Relaxed structures: HgGeO3

In HgGeO3, every Ge atom was replaced by Si or Pb. Each began in the structure of HgGeO3, and the atoms and the lattice relaxed within its symmetry.

HgSiO3 (C2/m), unstable to distortion according to a learned potential, relaxed in PBEsol (VASP):
{"group": "C2/m", "cell": {"a": 14.525, "b": 2.798, "c": 5.898, "beta": 103.11}, "sites": [["Hg", "4i", 0.091, 0, 0.3858], ["O", "4i", 0.0779, 0.5, 0.6775], ["O", "4i", 0.1131, 0, 0.0477], ["O", "4i", 0.2317, 0, 0.8307], ["Si", "4i", 0.1654, 0.5, 0.9264]]}

HgSiO3 (C2/m), held on the lattice of HgGeO3, relaxed in PBEsol (VASP):
{"group": "C2/m", "cell": {"a": 14.428, "b": 2.993, "c": 5.78, "beta": 102.98}, "sites": [["Hg", "4i", 0.0664, 0, 0.7858], ["O", "4i", 0.0569, 0.5, 0.3445], ["O", "4i", 0.1688, 0, 0.1453], ["O", "4i", 0.1979, 0, 0.5739], ["Si", "4i", 0.174, 0.5, 0.3356]]}
